Crystal record: ScSbNi2O6 (R3)

The starting structure is Materials Project mp-1078244.

VASP relaxed the atoms and the lattice in PBE+U, with PBE PAW potentials (O, Sc_sv, Ni_pv, Sb), a 520 eV cutoff, Gaussian smearing of 0.05 eV, U = 6.2 eV on Ni d and 5×5×5 k-points along the computed cell's own vectors. r2SCAN was run once at that geometry, with no U, from the same starting spins. The spins are collinear and spin–orbit coupling is left out, so no moment has an orbital part. An atom's moment is the part within a sphere round it, so the atoms' moments needn't add up to the cell's. In a test, such moments on V to Ni lay typically 0.2 to 0.4 μB from measured ordered moments. In a test, a search of spin orders like the one below ended with antiparallel spins for three in four known antiferromagnets, and with parallel ones for seven in eight ferromagnets.

Computing times, on virtual CPUs of a shared server
Method | k-points | Work | Runs | Total CPU time
PBE+U (VASP) | 5×5×5 | 1 cell of 10 atoms, relaxed | 14 | 2.4 h
r2SCAN (VASP) | 5×5×5 | 1 cell of 10 atoms, fixed geometry | 1 | 8 min
A total includes any relaxation, mostly from another method's geometry, and further runs for band edges, spin states, other properties or references, whose cells and meshes can differ.

The PBE+U formation energy is against the pure elements, each relaxed by the same method but with no U on Ni. It includes the fitted corrections of Wang et al. (2021) that the Materials Project uses: −0.687 eV for each O and −2.541 eV for each Ni. In a test on known compounds, such values lay typically 0.05 eV per atom from measured enthalpies, and over 0.18 in one case of ten. It doesn't show whether the crystal is stable against other compounds.

The crystal is trigonal, R3 (No. 146, hexagonal axes), with a = 5.225 Å, c = 14.187 Å. These and the sites are of the conventional cell, and the computed one has 10 atoms.

Element | Site | Position | Spin moment in PBE+U (μB) | Spin moment in r2SCAN (μB)
O | 9b | 0.3178, 0.0152, 0.0821 | 0.00 | 0.00
O | 9b | 0.3329, 0.3701, 0.2532 | 0.00 | 0.01
Sc | 3a | 0, 0, 0.1883 | −0.01 | −0.01
Ni | 3a | 0, 0, 0.4790 | 1.77 | 1.64
Ni | 3a | 0, 0, 0.9840 | −1.77 | −1.64
Sb | 3a | 0, 0, 0.6812 | 0.00 | 0.00

Net spin moment of the 10-atom cell: PBE+U gives 0.00 μB, r2SCAN gives 0.00 μB
Formation energy: PBE+U gives −2.187 eV/atom
Volume: PBE+U gives 11.18 Å³ per atom

In PBE+U the state given has antiparallel spins that cancel, and a gap at the computed k-points. Its spins started with sizes of 1 μB on Ni. The crystal was first relaxed from a start with parallel spins, and two other patterns of signs were then tried at that geometry. The lower lay 11 meV per atom of Ni below the first state, so it was relaxed in its turn and is the one given. The first had parallel spins, with a net moment of 4.00 μB for this cell. An order that wasn't tried may lie lower. The relaxation kept the symmetry of the atoms and their starting spins. Any distortions of under 0.02 Å were then averaged out.

The measured lattice constant a is 5.1678 Å at 295 K (Ivanov et al., 2013), while PBE+U gives 5.225 Å. The measured lattice constant c is 14.0118 Å at 295 K (Ivanov et al., 2013), while PBE+U gives 14.187 Å. The measured ordered moment of Ni is 1.72 μB at 4 K (Ji et al., 2018; one of 2 reports; it includes the orbital moment), while PBE+U gives 1.77 μB. The measured magnetic order is antiferromagnetic (Ivanov et al., 2013).